Relaxed structures: Sc4InAlN6

In Sc4InAlN6, every Al atom was replaced by Ga or Y. Each began in the structure of Sc4InAlN6, and the atoms and the lattice relaxed within its symmetry.

Sc4InAlN6 (C2/m), relaxed in r2SCAN:
{"group": "C2/m", "cell": {"a": 5.484, "b": 9.41, "c": 5.476, "beta": 109.53}, "sites": [["Al", "2a", 0, 0, 0], ["In", "2d", 0, 0.5, 0.5], ["N", "4i", 0.2312, 0, 0.7673], ["N", "8j", 0.239, 0.1656, 0.242], ["Sc", "4g", 0, 0.3332, 0], ["Sc", "4h", 0, 0.1655, 0.5]]}

Sc4InAlN6 (C2/m), relaxed in r2SCAN+D3(BJ)+SOC:
{"group": "C2/m", "cell": {"a": 5.463, "b": 9.372, "c": 5.455, "beta": 109.52}, "sites": [["Al", "2a", 0, 0, 0], ["In", "2d", 0, 0.5, 0.5], ["N", "4i", 0.2313, 0, 0.7672], ["N", "8j", 0.2389, 0.1655, 0.2419], ["Sc", "4g", 0, 0.3333, 0], ["Sc", "4h", 0, 0.1656, 0.5]]}

Sc4InGaN6 (C2/m), relaxed in r2SCAN:
{"group": "C2/m", "cell": {"a": 5.509, "b": 9.466, "c": 5.505, "beta": 109.3}, "sites": [["Ga", "2a", 0, 0, 0], ["In", "2d", 0, 0.5, 0.5], ["N", "4i", 0.2374, 0, 0.7616], ["N", "8j", 0.2439, 0.1689, 0.2458], ["Sc", "4g", 0, 0.3329, 0], ["Sc", "4h", 0, 0.1655, 0.5]]}

Sc4InYN6 (C2/m), relaxed in r2SCAN:
{"group": "C2/m", "cell": {"a": 5.616, "b": 9.806, "c": 5.612, "beta": 109.32}, "sites": [["In", "2d", 0, 0.5, 0.5], ["N", "4i", 0.2471, 0.5, 0.2503], ["N", "8j", 0.2479, 0.1774, 0.2496], ["Sc", "4g", 0, 0.3322, 0], ["Sc", "4h", 0, 0.1699, 0.5], ["Y", "2a", 0, 0, 0]]}

Sc4InYN6 (C2/m), relaxed in r2SCAN+D3(BJ)+SOC:
{"group": "C2/m", "cell": {"a": 5.595, "b": 9.768, "c": 5.591, "beta": 109.34}, "sites": [["In", "2d", 0, 0.5, 0.5], ["N", "4i", 0.2472, 0.5, 0.2504], ["N", "8j", 0.248, 0.1774, 0.2497], ["Sc", "4g", 0, 0.3323, 0], ["Sc", "4h", 0, 0.1697, 0.5], ["Y", "2a", 0, 0, 0]]}
